Relaxed structures from a DFT study of 2H-WS2 (P63/mmc) with N on 6.25% of the S sites (2.3×10²¹ cm⁻³); bulk layered crystal, periodic array of neutral dopants, at the undoped r2SCAN+rVV10 lattice

They can include metastable forms, forms that only their symmetry keeps from distorting, and reference structures, such as a clean host or a free molecule. Many lattices were held, and may come from another functional.

A doped cell (W8NS15), relaxed in r2SCAN+rVV10 on the undoped crystal's lattice:
{"group": "P3m1", "cell": {"a": 6.341, "c": 12.494}, "sites": [["N", "1a", 0, 0, 0.3335], ["S", "1a", 0, 0, 0.1165], ["S", "1b", "1/3", "2/3", 0.6229], ["S", "1b", "1/3", "2/3", 0.8736], ["S", "3d", 0.3325, 0.1662, 0.623], ["S", "3d", 0.334, 0.167, 0.8736], ["S", "3d", 0.5009, 0.0019, 0.3779], ["S", "3d", 0.501, 0.002, 0.1303], ["W", "1a", 0, 0, 0.7487], ["W", "1b", "1/3", "2/3", 0.2542], ["W", "3d", 0.3167, 0.1584, 0.253], ["W", "3d", 0.5, 0, 0.7481]]}
